Relaxed structures: Ir2PdZn3

In Ir2PdZn3, every Zn atom was replaced by Li, Mg or Cd. Each began in the structure of Ir2PdZn3, and the atoms and the lattice relaxed within its symmetry.

Ir2PdLi3 (Cmmm), unstable to distortion according to a learned potential, relaxed in PBEsol (our DFT code):
{"group": "Cmmm", "cell": {"a": 4.202, "b": 12.695, "c": 2.757}, "sites": [["Ir", "4i", 0, 0.3142, 0], ["Li", "2c", 0, 0.5, 0.5], ["Li", "4j", 0, 0.153, 0.5], ["Pd", "2a", 0, 0, 0]]}

Ir2PdLi3 (Cmmm), unstable to distortion according to a learned potential, relaxed in MS0 (VASP):
{"group": "Cmmm", "cell": {"a": 4.156, "b": 12.55, "c": 2.757}, "sites": [["Ir", "4i", 0, 0.3144, 0], ["Li", "2c", 0, 0.5, 0.5], ["Li", "4j", 0, 0.1533, 0.5], ["Pd", "2a", 0, 0, 0]]}

Ir2PdLi3 (Cmmm), unstable to distortion according to a learned potential, relaxed in HSE06 (our DFT code):
{"group": "Cmmm", "cell": {"a": 4.251, "b": 12.777, "c": 2.72}, "sites": [["Ir", "4i", 0, 0.3183, 0], ["Li", "2c", 0, 0.5, 0.5], ["Li", "4j", 0, 0.1572, 0.5], ["Pd", "2a", 0, 0, 0]]}

Ir2PdMg3 (Cmmm), relaxed in PBEsol (our DFT code):
{"group": "Cmmm", "cell": {"a": 4.346, "b": 13.054, "c": 3.143}, "sites": [["Ir", "4i", 0, 0.3342, 0], ["Mg", "2c", 0, 0.5, 0.5], ["Mg", "4j", 0, 0.1684, 0.5], ["Pd", "2a", 0, 0, 0]]}

Ir2PdMg3 (Cmmm), relaxed in MS0 (VASP):
{"group": "Cmmm", "cell": {"a": 4.338, "b": 13.027, "c": 3.14}, "sites": [["Ir", "4i", 0, 0.3339, 0], ["Mg", "2c", 0, 0.5, 0.5], ["Mg", "4j", 0, 0.1684, 0.5], ["Pd", "2a", 0, 0, 0]]}

Ir2PdMg3 (Cmmm), relaxed in HSE06 (our DFT code):
{"group": "Cmmm", "cell": {"a": 4.357, "b": 13.08, "c": 3.144}, "sites": [["Ir", "4i", 0, 0.3342, 0], ["Mg", "2c", 0, 0.5, 0.5], ["Mg", "4j", 0, 0.1691, 0.5], ["Pd", "2a", 0, 0, 0]]}

Ir2PdCd3 (Cmmm), unstable to distortion according to a learned potential, relaxed in PBEsol (our DFT code):
{"group": "Cmmm", "cell": {"a": 4.493, "b": 13.47, "c": 3.217}, "sites": [["Cd", "2c", 0, 0.5, 0.5], ["Cd", "4j", 0, 0.1658, 0.5], ["Ir", "4i", 0, 0.3326, 0], ["Pd", "2a", 0, 0, 0]]}

Ir2PdCd3 (Cmmm), unstable to distortion according to a learned potential, relaxed in MS0 (VASP):
{"group": "Cmmm", "cell": {"a": 4.488, "b": 13.46, "c": 3.247}, "sites": [["Cd", "2c", 0, 0.5, 0.5], ["Cd", "4j", 0, 0.1663, 0.5], ["Ir", "4i", 0, 0.3328, 0], ["Pd", "2a", 0, 0, 0]]}

Ir2PdCd3 (Cmmm), unstable to distortion according to a learned potential, relaxed in HSE06 (our DFT code):
{"group": "Cmmm", "cell": {"a": 4.534, "b": 13.581, "c": 3.232}, "sites": [["Cd", "2c", 0, 0.5, 0.5], ["Cd", "4j", 0, 0.1667, 0.5], ["Ir", "4i", 0, 0.3331, 0], ["Pd", "2a", 0, 0, 0]]}

Ir2PdLi3 (Cmmm), held on the lattice of Ir2PdZn3, relaxed in r2SCAN (our DFT code):
{"group": "Cmmm", "cell": {"a": 4.23, "b": 12.69, "c": 3.043}, "sites": [["Ir", "4i", 0, 0.306, 0], ["Li", "2c", 0, 0.5, 0.5], ["Li", "4j", 0, 0.1507, 0.5], ["Pd", "2a", 0, 0, 0]]}

Ir2PdLi3 (Cmmm), held on the lattice of Ir2PdZn3, relaxed in PBEsol (our DFT code):
{"group": "Cmmm", "cell": {"a": 4.214, "b": 12.637, "c": 3.03}, "sites": [["Ir", "4i", 0, 0.3069, 0], ["Li", "2c", 0, 0.5, 0.5], ["Li", "4j", 0, 0.1508, 0.5], ["Pd", "2a", 0, 0, 0]]}

Ir2PdLi3 (Cmmm), held on the lattice of Ir2PdZn3, relaxed in MS0 (VASP):
{"group": "Cmmm", "cell": {"a": 4.195, "b": 12.601, "c": 3.03}, "sites": [["Ir", "4i", 0, 0.3064, 0], ["Li", "2c", 0, 0.5, 0.5], ["Li", "4j", 0, 0.1511, 0.5], ["Pd", "2a", 0, 0, 0]]}

Ir2PdLi3 (Cmmm), held on the lattice of Ir2PdZn3, relaxed in HSE06 (our DFT code):
{"group": "Cmmm", "cell": {"a": 4.24, "b": 12.708, "c": 3.054}, "sites": [["Ir", "4i", 0, 0.3063, 0], ["Li", "2c", 0, 0.5, 0.5], ["Li", "4j", 0, 0.1526, 0.5], ["Pd", "2a", 0, 0, 0]]}
